Relaxed structures: BaAg2GaGe

Films of BaAg2GaGe with (100) faces were cut to different thicknesses. Each has the bulk's composition, and bare surfaces. Indices refer to the conventional cell of the ordered crystal (P4/nmm). The in-plane lattice was held at the bulk's, and all atoms relaxed.

BaAg2GaGe (P4/nmm), relaxed in LDA (SIESTA):
{"group": "P4/nmm", "origin": 2, "cell": {"a": 4.513, "c": 10.698}, "sites": [["Ag", "2a", 0.25, 0.75, 0], ["Ag", "2c", 0.25, 0.25, 0.3726], ["Ba", "2c", 0.25, 0.25, 0.7534], ["Ga", "2b", 0.25, 0.75, 0.5], ["Ge", "2c", 0.25, 0.25, 0.1291]]}

The (100) surface of BaAg2GaGe (P4/nmm), 4.5 Å film, relaxed in r2SCAN (our DFT code):
10
Lattice="4.6029 0 0 0 10.9389 0 0 0 15.2742" pbc="T T F"
Ge 0 1.055 6.244
Ba 0 8.513 6.225
Ag 2.301 0.113 6.599
Ag 0 3.549 6.886
Ga 2.301 5.185 7.027
Ga 0 5.754 8.247
Ag 2.301 7.39 8.388
Ag 0 10.826 8.675
Ba 2.301 2.425 9.049
Ge 2.301 9.884 9.031

The (100) surface of BaAg2GaGe (P4/nmm), 4.5 Å film, relaxed in PBEsol (our DFT code):
10
Lattice="4.5489 0 0 0 10.7831 0 0 0 15.2742" pbc="T T F"
Ge 0 1.067 6.247
Ba 0 8.398 6.203
Ag 2.274 0.096 6.631
Ag 0 3.518 6.943
Ga 2.274 5.048 7.009
Ga 0 5.735 8.265
Ag 2.274 7.265 8.331
Ag 0 10.687 8.643
Ge 2.274 9.716 9.028
Ba 2.274 2.386 9.071

The (100) surface of BaAg2GaGe (P4/nmm), 4.5 Å film, relaxed in LDA (SIESTA):
10
Lattice="4.5137 0 0 0 10.6963 0 0 0 15.2742" pbc="T T F"
Ge 0 1.069 6.221
Ba 0 8.333 6.232
Ag 2.257 0.076 6.644
Ag 0 3.493 6.961
Ga 2.257 4.998 6.988
Ga 0 5.698 8.286
Ag 2.257 7.203 8.313
Ag 0 10.62 8.63
Ba 2.257 2.363 9.042
Ge 2.257 9.627 9.053

The (100) surface of BaAg2GaGe (P4/nmm), 6.8 Å film, relaxed in r2SCAN (our DFT code):
15
Lattice="4.6029 0 0 0 10.9389 0 0 0 17.5485" pbc="T T F"
Ge 0 1.222 6.351
Ba 0 8.362 6.422
Ag 2.301 0.135 6.522
Ag 0 3.896 6.698
Ga 2.301 5.435 6.83
Ba 2.301 2.578 8.774
Ga 0 5.617 8.774
Ag 2.301 7.085 8.774
Ge 2.301 9.617 8.774
Ag 0 10.907 8.774
Ga 2.301 5.435 10.718
Ag 0 3.896 10.851
Ag 2.301 0.135 11.026
Ba 0 8.362 11.127
Ge 0 1.222 11.197

The (100) surface of BaAg2GaGe (P4/nmm), 6.8 Å film, relaxed in PBEsol (our DFT code):
15
Lattice="4.5489 0 0 0 10.7831 0 0 0 17.5485" pbc="T T F"
Ge 0 1.234 6.388
Ba 0 8.24 6.45
Ag 2.274 0.116 6.565
Ag 0 3.857 6.7
Ga 2.274 5.335 6.81
Ba 2.274 2.558 8.774
Ga 0 5.55 8.774
Ag 2.274 6.954 8.774
Ge 2.274 9.455 8.774
Ag 0 10.768 8.774
Ga 2.274 5.335 10.738
Ag 0 3.857 10.848
Ag 2.274 0.116 10.984
Ba 0 8.24 11.098
Ge 0 1.234 11.161

The (100) surface of BaAg2GaGe (P4/nmm), 6.8 Å film, relaxed in LDA (SIESTA):
15
Lattice="4.5137 0 0 0 10.6963 0 0 0 17.5485" pbc="T T F"
Ge 0 1.27 6.423
Ba 0 8.132 6.487
Ag 2.257 0.089 6.646
Ag 0 3.884 6.679
Ga 2.257 5.31 6.71
Ba 2.257 2.591 8.774
Ga 0 5.511 8.774
Ag 2.257 6.81 8.774
Ge 2.257 9.3 8.774
Ag 0 10.683 8.774
Ga 2.257 5.31 10.838
Ag 2.257 0.089 10.903
Ag 0 3.884 10.869
Ge 0 1.27 11.125
Ba 0 8.132 11.062

The (100) surface of BaAg2GaGe (P4/nmm), 9.1 Å film, relaxed in r2SCAN (our DFT code):
20
Lattice="4.6029 0 0 0 10.9389 0 0 0 19.8227" pbc="T T F"
Ge 0 1.196 6.391
Ba 0 8.269 6.424
Ag 0 3.93 6.47
Ga 2.301 5.434 6.578
Ag 2.301 0.068 6.655
Ba 2.301 2.676 8.708
Ga 0 5.475 8.699
Ag 2.301 6.831 8.811
Ge 2.301 9.453 8.767
Ag 0 10.879 8.804
Ag 2.301 0.06 11.019
Ag 0 4.108 11.012
Ge 0 1.486 11.056
Ga 2.301 5.464 11.124
Ba 0 8.263 11.115
Ga 0 5.505 13.245
Ag 0 10.871 13.167
Ba 2.301 2.67 13.399
Ag 2.301 7.009 13.353
Ge 2.301 9.743 13.432

The (100) surface of BaAg2GaGe (P4/nmm), 9.1 Å film, relaxed in PBEsol (our DFT code):
20
Lattice="4.5489 0 0 0 10.7831 0 0 0 19.8227" pbc="T T F"
Ge 0 1.216 6.433
Ag 0 3.9 6.501
Ba 0 8.139 6.474
Ga 2.274 5.342 6.585
Ag 2.274 0.069 6.699
Ba 2.274 2.653 8.716
Ga 0 5.405 8.742
Ag 2.274 6.747 8.802
Ge 2.274 9.323 8.798
Ag 0 10.73 8.806
Ag 2.274 0.053 11.017
Ge 0 1.46 11.025
Ag 0 4.036 11.021
Ga 2.274 5.378 11.08
Ba 0 8.131 11.107
Ag 0 10.714 13.124
Ga 0 5.442 13.238
Ba 2.274 2.644 13.349
Ag 2.274 6.883 13.322
Ge 2.274 9.567 13.39

The (100) surface of BaAg2GaGe (P4/nmm), 9.1 Å film, relaxed in LDA (SIESTA):
20
Lattice="4.5137 0 0 0 10.6963 0 0 0 19.8227" pbc="T T F"
Ge 0 1.242 6.443
Ag 0 3.913 6.521
Ga 2.257 5.33 6.549
Ba 0 8.06 6.521
Ag 2.257 0.057 6.746
Ba 2.257 2.65 8.718
Ga 0 5.367 8.754
Ag 2.257 6.674 8.808
Ge 2.257 9.231 8.824
Ag 0 10.649 8.813
Ag 2.257 0.047 11.01
Ge 0 1.465 10.998
Ag 0 4.022 11.015
Ga 2.257 5.329 11.069
Ba 0 8.046 11.105
Ag 0 10.639 13.077
Ba 2.257 2.636 13.302
Ga 0 5.366 13.274
Ag 2.257 6.783 13.302
Ge 2.257 9.454 13.38
